Relaxed structures: CuInCl4

In CuInCl4, every Cu atom was replaced by Li, Ag or Au. Each began in the structure of CuInCl4, and the atoms and the lattice relaxed within its symmetry.

CuInCl4 (R-3m), unstable to distortion according to a learned potential, relaxed in PBE+D3(BJ) (VASP):
{"group": "R-3m", "cell": {"a": 5.344, "c": 16.497}, "sites": [["Cl", "6c", 0, 0, 0.1325], ["Cl", "6c", 0, 0, 0.36], ["Cu", "3a", 0, 0, 0], ["In", "3b", 0, 0, 0.5]]}

AuInCl4 (R-3m), unstable to distortion according to a learned potential, relaxed in PBE+D3(BJ) (VASP):
{"group": "R-3m", "cell": {"a": 5.536, "c": 16.882}, "sites": [["Au", "3a", 0, 0, 0], ["Cl", "6c", 0, 0, 0.1385], ["Cl", "6c", 0, 0, 0.3649], ["In", "3b", 0, 0, 0.5]]}
